Relaxed structures: RuNbO4

In RuNbO4, every Nb atom was replaced by V or Ta. Each began in the structure of RuNbO4, and the atoms and the lattice relaxed within its symmetry.

RuVO4 (Cmmm), held on the lattice of RuNbO4, spin-polarized, relaxed in PBE (VASP):
{"group": "Cmmm", "cell": {"a": 6.698, "b": 6.736, "c": 3.047}, "sites": [["O", "4g", 0.2024, 0, 0], ["O", "4j", 0, 0.3101, 0.5], ["Ru", "2d", 0, 0, 0.5], ["V", "2b", 0, 0.5, 0]]}
